Tetragonal EuRuAl3 from first principles

The starting structure is that of GdRuGa3 (Pm-3m), with Gd replaced by Eu, and Ga replaced by Al.

Method
VASP relaxed the atoms and the lattice in PBE+U, with PBE PAW potentials (Al, Ru_pv, Eu), a 520 eV cutoff, Gaussian smearing of 0.1 eV, U = 6 eV on Eu f and 4×4×4 k-points along the computed cell's own vectors. The spins are collinear and spin–orbit coupling is left out, so no moment has an orbital part. An atom's moment is the part within a sphere round it, so the atoms' moments needn't add up to the cell's. In a test, a search of spin orders like the one below ended with antiparallel spins for three in four known antiferromagnets, and with parallel ones for seven in eight ferromagnets.

Computing times, on virtual CPUs of a shared server
Method | k-points | Work | Runs | Total CPU time
PBE+U (VASP) | 4×4×4 | 1 cell of 15 atoms, relaxed | 5 | 5.4 h
A total includes any relaxation, mostly from another method's geometry, and further runs for band edges, spin states, other properties or references, whose cells and meshes can differ.

The relaxed crystal lies within 0.1 Å of the higher symmetry Pm-3m. In a test of crystals so near a higher symmetry, about one in twenty had stopped over 1 meV per atom short of its minimum. The PBE+U formation energy is against the pure elements, each relaxed by the same method, and has no fitted corrections. In a test on known compounds, such values lay typically 0.05 eV per atom from measured enthalpies, and over 0.18 in one case of ten. It doesn't show whether the crystal is stable against other compounds.

Structure
The crystal is tetragonal, P4/mmm (No. 123), with a = 6.569 Å, c = 6.547 Å. These and the sites are of the conventional cell, and the computed one has 15 atoms.

Element | Site | Position | Spin moment in PBE+U (μB)
Al | 1d | 1/2, 1/2, 1/2 | 0.00
Al | 8r | 0.2056, 0.2056, 0.2058 | 0.00
Ru | 2f | 0, 1/2, 0 | −0.03
Ru | 1b | 0, 0, 1/2 | −0.02
Eu | 2e | 0, 1/2, 1/2 | 6.67
Eu | 1c | 1/2, 1/2, 0 | −6.67

Results
Net spin moment of the 15-atom cell: PBE+U gives 7.05 μB
Formation energy: PBE+U gives −0.325 eV/atom
Volume: PBE+U gives 18.84 Å³ per atom

In PBE+U the state given has antiparallel spins that don't cancel, and no gap or one of under 0.1 eV. Its spins started with sizes of 7 μB on Eu. The crystal was first relaxed from a start with parallel spins, and one other pattern of signs was then tried at that geometry. That lay 14 meV per atom of Eu below the first state, so it was relaxed in its turn and is the one given. The first had parallel spins, with a net moment of 21.03 μB for this cell. An order that wasn't tried may lie lower. The relaxation kept the symmetry of the atoms and their starting spins. Any distortions of under 0.02 Å were then averaged out. The crystal started in the space group Pm-3m and ended in P4/mmm. That change may belong to this one state at 0 K, and need not be seen in a sample.